Trigonal HfTi3As2P2 from first principles

The starting structure is a calculated one from the Open Quantum Materials Database.

r2SCAN: meta-GGA DFT (our DFT code), gave the structure
HSE06: hybrid DFT (our DFT code), at the r2SCAN geometry
PBEsol: plane-wave DFT (our DFT code), relaxed for itself
PET-MAD-S 1.6: machine-learned potential, relaxed for itself

Computing times, on virtual CPUs of a shared AMD EPYC server
Method | k-points | One run
r2SCAN (our DFT code) | 12×12×3 | 80 s on 1 CPU
r2SCAN (VASP) | 12×12×3 | not given
PBEsol (our DFT code) | 12×12×3 | 46 s on 1 CPU
r2SCAN+rVV10+SOC (our DFT code) | 12×12×3 | 86 s on 2 CPUs
HSE06 (our DFT code) | 11×11×3 | 54 s on 8 CPUs
HSEsol (our DFT code) | 11×11×3 | 55 s on 8 CPUs
PET-MAD-S 1.6 | n/a | under 1 s on 1 CPU
One run is the wall time to compute the 8-atom cell from scratch, at fixed geometry with those k-points, plus any analysis of its bands, orbitals and charges, which differs between methods.

The formation energy's elemental references include orthorhombic P. HSE06 tends to make a metal's bands too wide and its moments too large, so a GGA is often nearer to measurement. The density of states is a broadened average over interpolated bands, and can be 20% or more from the value at the Fermi level itself.

data_HfTi3As2P2
_symmetry_space_group_name_H-M 'P3m1'
_symmetry_Int_Tables_number 156
_cell_length_a 3.598
_cell_length_b 3.598
_cell_length_c 12.038
_cell_angle_alpha 90
_cell_angle_beta 90
_cell_angle_gamma 120
loop_
_atom_site_label
_atom_site_fract_x
_atom_site_fract_y
_atom_site_fract_z
P1 0.6667 0.3333 0.6093
P2 0.6667 0.3333 0.1223
Ti1 0 0 0.7177
Ti2 0.3333 0.6667 0.5011
Ti3 0.3333 0.6667 0.2296
As1 0 0 0.3653
As2 0.3333 0.6667 0.8533
Hf1 0 0 0.9998

Property | r2SCAN | HSE06 | PBEsol | PET-MAD-S 1.6
Formation energy (eV/atom) | −1.271 | n/a | −1.208 | −1.270
Volume per atom (Å³) | 16.87 | n/a | 16.39 | 16.84
Bulk modulus (GPa) | n/a | n/a | 142 | 125
Density of states at E_F (states/eV per atom) | 0.34 | 0.25 | 0.32 | n/a
Shear modulus (GPa) | n/a | n/a | 89 | 84
Debye temperature from elasticity (K) | n/a | n/a | 473 | 460
Highest phonon at Γ (cm⁻¹) | n/a | n/a | 415 | 398

It has no band gap in r2SCAN, and the states at the Fermi level are mainly Ti d. It has none in HSE06 or HSEsol either.

At 0 K, PBEsol finds no imaginary vibration at the zone centre.